Ce3ZrO8 (Pm-3m)

This crystal was derived from CeO2 (Fm-3m) by replacing 25% of the Ce by Zr in an ordered pattern.

PBEsol: plane-wave DFT, gave the structure
MACE-MPA-0: machine-learned potential, relaxed for itself
r2SCAN: meta-GGA DFT, relaxed for itself

Computing times, on virtual CPUs of a shared Intel Xeon (Granite Rapids) server
Method | k-points | One run
PBEsol | 5×5×5 | 33 s on 1 CPU
r2SCAN | 5×5×5 | 30 s on 1 CPU
MACE-MPA-0 | n/a | under 1 s on 1 CPU
One run is the wall time to compute the 12-atom cell from scratch, at fixed geometry with those k-points, plus any analysis of its bands, orbitals and charges, which differs between methods.

A machine-learned potential finds that this structure, once disturbed, distorts and gains at least 16 meV per atom.

data_Ce3ZrO8
_symmetry_space_group_name_H-M 'Pm-3m'
_symmetry_Int_Tables_number 221
_cell_length_a 5.316
_cell_length_b 5.316
_cell_length_c 5.316
_cell_angle_alpha 90
_cell_angle_beta 90
_cell_angle_gamma 90
loop_
_atom_site_label
_atom_site_fract_x
_atom_site_fract_y
_atom_site_fract_z
O1 0.2432 0.2432 0.2432
Zr1 0 0 0
Ce1 0 0.5 0.5

At 0 K, PBEsol finds it unstable, with imaginary vibration at the zone centre (down to 138i cm⁻¹).

Band gap (eV): PBEsol gives 1.97, r2SCAN gives 2.17
Formation energy (eV/atom): PBEsol gives −3.465, MACE-MPA-0 gives −3.564, r2SCAN gives −3.676
Volume per atom (Å³): PBEsol gives 12.52, MACE-MPA-0 gives 13.01, r2SCAN gives 12.77
Bulk modulus (GPa): PBEsol gives 206, MACE-MPA-0 gives 188, r2SCAN gives 206

In PBEsol the gap is nearly direct in this ordered cell; the valence edge is mainly O p; the conduction edge is mainly Ce f.

The measured lattice constant a is 5.3458 Å (Summer et al., 2023; the middle of 3 reports; on samples of about this composition whose sites are disordered), while PBEsol gives 5.316 Å for the parent's cell size.